Relaxed structures: Si5C4Ge

Hydrostatic pressure was applied to Si5C4Ge. The atoms and the lattice relaxed at each pressure.

Si5C4Ge (P3m1), at 4 GPa, relaxed in PBEsol (VASP):
{"group": "P3m1", "cell": {"a": 3.02, "c": 15.045}, "sites": [["C", "1a", 0, 0, 0.9666], ["C", "1b", "1/3", "2/3", 0.1334], ["C", "1b", "1/3", "2/3", 0.7993], ["C", "1c", "2/3", "1/3", 0.3004], ["Ge", "1a", 0, 0, 0.5076], ["Si", "1a", 0, 0, 0.343], ["Si", "1a", 0, 0, 0.8416], ["Si", "1b", "1/3", "2/3", 0.0087], ["Si", "1b", "1/3", "2/3", 0.6738], ["Si", "1c", "2/3", "1/3", 0.1756]]}

Si5C4Ge (P3m1), at 8 GPa, relaxed in PBEsol (VASP):
{"group": "P3m1", "cell": {"a": 3.014, "c": 14.472}, "sites": [["C", "1a", 0, 0, 0.9635], ["C", "1b", "1/3", "2/3", 0.1358], ["C", "1b", "1/3", "2/3", 0.7911], ["C", "1c", "2/3", "1/3", 0.3084], ["Ge", "1a", 0, 0, 0.5196], ["Si", "1a", 0, 0, 0.3515], ["Si", "1a", 0, 0, 0.8339], ["Si", "1b", "1/3", "2/3", 0.0066], ["Si", "1b", "1/3", "2/3", 0.6605], ["Si", "1c", "2/3", "1/3", 0.179]]}

Si5C4Ge (P3m1), at 12 GPa, relaxed in PBEsol (VASP) (doubtful):
{"group": "P3m1", "cell": {"a": 3.028, "c": 13.943}, "sites": [["C", "1a", 0, 0, 0.9608], ["C", "1b", "1/3", "2/3", 0.1384], ["C", "1b", "1/3", "2/3", 0.7834], ["C", "1c", "2/3", "1/3", 0.3166], ["Ge", "1a", 0, 0, 0.5283], ["Si", "1a", 0, 0, 0.3582], ["Si", "1a", 0, 0, 0.8272], ["Si", "1b", "1/3", "2/3", 0.005], ["Si", "1b", "1/3", "2/3", 0.6499], ["Si", "1c", "2/3", "1/3", 0.1823]]}

Si5C4Ge (P3m1), at 16 GPa, relaxed in PBEsol (VASP) (doubtful: the cell's symmetry or starting geometry may have kept it from a lower structure):
{"group": "P3m1", "cell": {"a": 3.013, "c": 13.837}, "sites": [["C", "1a", 0, 0, 0.9605], ["C", "1b", "1/3", "2/3", 0.1386], ["C", "1b", "1/3", "2/3", 0.7826], ["C", "1c", "2/3", "1/3", 0.3174], ["Ge", "1a", 0, 0, 0.5287], ["Si", "1a", 0, 0, 0.3591], ["Si", "1a", 0, 0, 0.8267], ["Si", "1b", "1/3", "2/3", 0.0049], ["Si", "1b", "1/3", "2/3", 0.6489], ["Si", "1c", "2/3", "1/3", 0.1827]]}
